Relaxed structures: Mg2La

One point defect at a time was put into Mg2La: Mg vacancy (site 1 of 2); La-on-Mg antisite (site 2 of 2). The perfect cell has 36 atoms. Its lattice was held, and the atoms relaxed.

Mg2La (P63/mmc), relaxed in r2SCAN:
{"group": "P6_3/mmc", "cell": {"a": 6.231, "c": 10.131}, "sites": [["La", "4f", "1/3", "2/3", 0.0724], ["Mg", "2a", 0, 0, 0], ["Mg", "6h", 0.1694, 0.3389, 0.75]]}

A neutral Mg vacancy (site 1 of 2) in Mg2La (P63/mmc), 36-atom cell, relaxed in r2SCAN:
{"group": "P-31m", "cell": {"a": 10.792, "c": 10.131}, "sites": [["La", "6k", 0, 0.3337, 0.5805], ["La", "6k", 0, 0.3377, 0.9298], ["Mg", "1b", 0, 0, 0.5], ["Mg", "2c", "1/3", "2/3", 0], ["Mg", "2d", "1/3", "2/3", 0.5], ["Mg", "6k", 0, 0.1679, 0.2487], ["Mg", "12l", 0.1634, 0.496, 0.2492]]}

A neutral Mg vacancy (site 1 of 2) in Mg2La (P63/mmc), 36-atom cell, relaxed in PBEsol:
{"group": "P-31m", "cell": {"a": 10.664, "c": 9.976}, "sites": [["La", "6k", 0, 0.333, 0.5817], ["La", "6k", 0, 0.3391, 0.9275], ["Mg", "1b", 0, 0, 0.5], ["Mg", "2c", "1/3", "2/3", 0], ["Mg", "2d", "1/3", "2/3", 0.5], ["Mg", "6k", 0, 0.1673, 0.2442], ["Mg", "12l", 0.163, 0.4953, 0.2498]]}

A neutral La-on-Mg antisite (site 2 of 2) in Mg2La (P63/mmc), 36-atom cell, relaxed in r2SCAN:
{"group": "Amm2", "cell": {"a": 10.131, "b": 18.692, "c": 10.792}, "sites": [["La", "2b", 0.5, 0, 0.5119], ["La", "4c", 0.1805, 0, 0.6686], ["La", "4c", 0.3198, 0, 0.0012], ["La", "8f", 0.1831, 0.1686, 0.1636], ["La", "8f", 0.3157, 0.168, 0.4994], ["Mg", "2a", 0, 0, 0.1596], ["Mg", "4c", 0.2422, 0, 0.3263], ["Mg", "4d", 0, 0.0821, 0.9159], ["Mg", "4d", 0, 0.0853, 0.4164], ["Mg", "4d", 0, 0.1672, 0.6636], ["Mg", "4d", 0, 0.2484, 0.417], ["Mg", "4e", 0.5, 0.0861, 0.764], ["Mg", "4e", 0.5, 0.0868, 0.2435], ["Mg", "4e", 0.5, 0.1681, 0.0044], ["Mg", "4e", 0.5, 0.2486, 0.2491], ["Mg", "8f", 0.2486, 0.1678, 0.8341]]}

A neutral La-on-Mg antisite (site 2 of 2) in Mg2La (P63/mmc), 36-atom cell, relaxed in PBEsol:
{"group": "Amm2", "cell": {"a": 9.976, "b": 18.471, "c": 10.664}, "sites": [["La", "2b", 0.5, 0, 0.5134], ["La", "4c", 0.1842, 0, 0.667], ["La", "4c", 0.3188, 0, 0.0011], ["La", "8f", 0.1829, 0.1688, 0.163], ["La", "8f", 0.3171, 0.1665, 0.5005], ["Mg", "2a", 0, 0, 0.159], ["Mg", "4c", 0.2437, 0, 0.3261], ["Mg", "4d", 0, 0.082, 0.9153], ["Mg", "4d", 0, 0.0853, 0.4158], ["Mg", "4d", 0, 0.1666, 0.6628], ["Mg", "4d", 0, 0.2479, 0.4166], ["Mg", "4e", 0.5, 0.0854, 0.7648], ["Mg", "4e", 0.5, 0.0861, 0.2439], ["Mg", "4e", 0.5, 0.1685, 0.005], ["Mg", "4e", 0.5, 0.2484, 0.2499], ["Mg", "8f", 0.2488, 0.1681, 0.8342]]}
